Relaxed structures: Ti3IrSi4

One point defect at a time was put into Ti3IrSi4: Ti vacancy (site 2 of 3); Si-on-Ir antisite. The perfect cell has 32 atoms. Its lattice was held, and the atoms relaxed.

Ti3IrSi4 (Pm), relaxed in r2SCAN (VASP):
{"group": "Pm", "cell": {"a": 4.915, "b": 3.759, "c": 6.223, "beta": 91.67}, "sites": [["Ir", "1b", 0.3752, 0.5, 0.6729], ["Si", "1a", 0.1551, 0, 0.468], ["Si", "1a", 0.3559, 0, 0.9409], ["Si", "1b", 0.6382, 0.5, 0.0433], ["Si", "1b", 0.8517, 0.5, 0.5526], ["Ti", "1a", 0.6395, 0, 0.3216], ["Ti", "1a", 0.8607, 0, 0.8256], ["Ti", "1b", 0.1237, 0.5, 0.1751]]}

A neutral Ti vacancy (site 2 of 3) in Ti3IrSi4 (Pm), 32-atom cell, relaxed in r2SCAN (VASP):
31
Lattice="-4.822 0 -6.1514 5.0062 0 -6.2928 4.9141 -7.5183 -0.0707" pbc="T T T"
Ti 0.8 -1.877 -11.356
Ti 3.279 -3.707 -10.485
Si 0.918 0 -9.552
Si 0.865 -3.781 -9.539
Si 4.303 -5.648 -9.115
Si -0.611 -1.87 -9.045
Ir 6.862 -5.624 -8.365
Ir 1.949 -5.637 -8.276
Ir 1.947 -1.895 -8.295
Ti 4.35 -3.834 -7.358
Ti -0.564 -3.684 -7.287
Ti -0.58 0 -7.318
Si 6.784 -3.766 -6.663
Si 1.877 0 -6.67
Si 1.869 -3.752 -6.592
Si -3.193 0 -6.611
Si 8.202 -5.677 -6.181
Si 3.288 -1.841 -6.11
Si 3.218 -5.688 -5.989
Si -1.696 -1.83 -5.919
Ti 5.617 -5.655 -5.195
Ti 0.708 -5.641 -5.134
Ti 0.703 -1.863 -5.124
Ti 3.202 0 -4.356
Ti 3.187 -3.811 -4.262
Ti -1.671 0 -4.147
Si 0.773 -3.737 -3.317
Si 0.797 0 -3.251
Si 4.231 -5.697 -2.692
Si -0.683 -1.821 -2.622
Ir 1.857 -1.881 -2.054

A neutral Ti vacancy (site 2 of 3) in Ti3IrSi4 (Pm), 32-atom cell, relaxed in PBEsol (VASP):
31
Lattice="-4.81 0 -6.0701 4.9851 0 -6.2029 4.8976 -7.5301 -0.0664" pbc="T T T"
Ti 0.806 -1.886 -11.202
Ti 3.265 -3.707 -10.33
Si 0.855 -3.797 -9.422
Si 0.901 0 -9.432
Si 4.277 -5.651 -8.997
Si -0.62 -1.879 -8.931
Ir 1.941 -5.645 -8.165
Ir 6.805 -5.629 -8.242
Ir 1.908 -1.901 -8.176
Ti 4.329 -3.834 -7.255
Ti -0.568 -3.696 -7.188
Ti -0.588 0 -7.219
Si 6.753 -3.772 -6.561
Si 1.87 0 -6.581
Si 1.855 -3.758 -6.495
Si -3.208 0 -6.526
Si 8.19 -5.687 -6.075
Si 3.292 -1.843 -6.009
Si 3.218 -5.698 -5.899
Si -1.68 -1.832 -5.833
Ti 5.611 -5.672 -5.135
Ti 0.719 -5.644 -5.066
Ti 0.713 -1.858 -5.069
Ti 3.183 0 -4.275
Ti 3.177 -3.823 -4.194
Ti -1.677 0 -4.084
Si 0.767 -3.733 -3.286
Si 0.793 0 -3.22
Si 4.202 -5.719 -2.637
Si -0.696 -1.811 -2.571
Ir 1.854 -1.885 -2.028

A neutral Si-on-Ir antisite in Ti3IrSi4 (Pm), 32-atom cell, relaxed in r2SCAN (VASP):
32
Lattice="-4.822 0 -6.1514 5.0062 0 -6.2928 4.9141 -7.5183 -0.0707" pbc="T T T"
Ti 0.76 -1.832 -11.348
Ti 3.301 -3.761 -10.461
Si 0.923 -3.695 -9.559
Si 5.791 -7.489 -9.531
Si 4.323 -5.639 -9.009
Si -0.643 -1.907 -8.994
Ir 1.995 -5.639 -8.259
Ir 1.929 -1.855 -8.256
Ti 4.285 -3.718 -7.354
Ti -0.625 -3.848 -7.317
Ti -0.629 -0.042 -7.283
Si 6.708 -7.442 -6.735
Si 6.708 -3.836 -6.735
Si 1.816 -3.757 -6.59
Si -3.098 -0.002 -6.519
Si 3.237 -5.639 -6.019
Si 8.109 -5.639 -6.017
Si 3.191 -1.844 -5.978
Si -1.724 -1.915 -5.907
Ti 5.63 -5.639 -5.179
Ti 0.655 -5.639 -5.106
Ti 0.668 -1.927 -5.126
Ti 8.123 -7.516 -4.31
Ti 3.185 -7.465 -4.247
Ti 3.185 -3.812 -4.247
Si 0.831 -0.064 -3.337
Si 0.785 -3.788 -3.239
Si 4.489 -5.639 -2.948
Si -0.735 -1.852 -2.771
Si 2.277 -5.639 -2.433
Ir 1.837 -1.904 -2.034
Ti 4.197 -7.43 -1.166

A neutral Si-on-Ir antisite in Ti3IrSi4 (Pm), 32-atom cell, relaxed in PBEsol (VASP):
32
Lattice="-4.81 0 -6.0701 4.9851 0 -6.2029 4.8976 -7.5301 -0.0664" pbc="T T T"
Ti 0.762 -1.841 -11.204
Ti 3.279 -3.79 -10.31
Si 5.763 -7.505 -9.421
Si 0.912 -3.703 -9.432
Si 4.319 -5.648 -8.873
Si -0.663 -1.91 -8.888
Ir 1.986 -5.648 -8.149
Ir 1.904 -1.852 -8.139
Ti 4.262 -3.706 -7.25
Ti -0.623 -3.837 -7.21
Ti -0.636 -0.059 -7.184
Si 6.673 -7.45 -6.632
Si 6.673 -3.845 -6.632
Si 1.804 -3.763 -6.497
Si -3.093 -0.002 -6.43
Si 3.241 -5.648 -5.933
Si 8.096 -5.648 -5.94
Si 3.185 -1.845 -5.871
Si -1.712 -1.92 -5.804
Ti 5.617 -5.648 -5.101
Ti 0.675 -1.924 -5.067
Ti 0.663 -5.648 -5.048
Ti 3.172 -7.466 -4.18
Ti 8.089 -7.505 -4.24
Ti 3.172 -3.829 -4.18
Si 0.825 -0.062 -3.296
Si 0.777 -3.79 -3.218
Si 4.46 -5.648 -2.893
Si -0.75 -1.855 -2.752
Si 2.241 -5.648 -2.376
Ir 1.817 -1.913 -2.003
Ti 4.186 -7.458 -1.14
